Relaxed structures: MgZn3S2Te2

In MgZn3S2Te2, a fraction x of the Te atoms was replaced by Se. Every composition used one cell of 8 atoms with 2 of these sites, and the atoms and the lattice relaxed.

MgZn3S2Te2 (Pm), relaxed in WC (SIESTA):
{"group": "Pm", "cell": {"a": 6.559, "b": 4.058, "c": 7.232, "beta": 90.56}, "sites": [["Mg", "1a", 0.4652, 0, 0.3672], ["S", "1a", 0.3806, 0, 0.6926], ["S", "1b", 0.8826, 0.5, 0.8201], ["Te", "1a", 0.8844, 0, 0.347], ["Te", "1b", 0.3687, 0.5, 0.1362], ["Zn", "1a", 0.0214, 0, 0.6963], ["Zn", "1b", 0.5254, 0.5, 0.8067], ["Zn", "1b", 0.9717, 0.5, 0.1338]]}

MgZn3S2TeSe (Pm), relaxed in r2SCAN (GPAW):
{"group": "Pm", "cell": {"a": 6.517, "b": 4.022, "c": 7.062, "beta": 90.18}, "sites": [["Mg", "1a", 0.4554, 0, 0.3468], ["S", "1a", 0.3797, 0, 0.6875], ["S", "1b", 0.8801, 0.5, 0.8269], ["Se", "1b", 0.372, 0.5, 0.143], ["Te", "1a", 0.8804, 0, 0.3411], ["Zn", "1a", 0.0174, 0, 0.6928], ["Zn", "1b", 0.5163, 0.5, 0.8238], ["Zn", "1b", 0.9988, 0.5, 0.1381]]}

MgZn3S2TeSe (Pm), relaxed in WC (SIESTA):
{"group": "Pm", "cell": {"a": 6.434, "b": 4.008, "c": 7.065, "beta": 90.31}, "sites": [["Mg", "1a", 0.4519, 0, 0.3474], ["S", "1a", 0.3822, 0, 0.6896], ["S", "1b", 0.8813, 0.5, 0.8246], ["Se", "1b", 0.3718, 0.5, 0.1399], ["Te", "1a", 0.8829, 0, 0.3443], ["Zn", "1a", 0.0193, 0, 0.6981], ["Zn", "1b", 0.517, 0.5, 0.8208], ["Zn", "1b", 0.9935, 0.5, 0.1354]]}

MgZn3S2Se2 (Pm), relaxed in PBEsol (VASP):
{"group": "Pm", "cell": {"a": 6.415, "b": 3.919, "c": 6.872, "beta": 90.2}, "sites": [["Mg", "1a", 0.4878, 0, 0.3457], ["S", "1a", 0.3743, 0, 0.6817], ["S", "1b", 0.8756, 0.5, 0.8284], ["Se", "1a", 0.8853, 0, 0.3403], ["Se", "1b", 0.368, 0.5, 0.1479], ["Zn", "1a", 0.009, 0, 0.681], ["Zn", "1b", 0.5099, 0.5, 0.8224], ["Zn", "1b", 0.9901, 0.5, 0.1525]]}

MgZn3S2Se2 (Pm), relaxed in WC (SIESTA):
{"group": "Pm", "cell": {"a": 6.384, "b": 3.92, "c": 6.888, "beta": 90.25}, "sites": [["Mg", "1a", 0.489, 0, 0.3435], ["S", "1a", 0.376, 0, 0.6809], ["S", "1b", 0.8756, 0.5, 0.8284], ["Se", "1a", 0.8891, 0, 0.3433], ["Se", "1b", 0.3658, 0.5, 0.146], ["Zn", "1a", 0.0108, 0, 0.686], ["Zn", "1b", 0.5093, 0.5, 0.8206], ["Zn", "1b", 0.9844, 0.5, 0.1512]]}
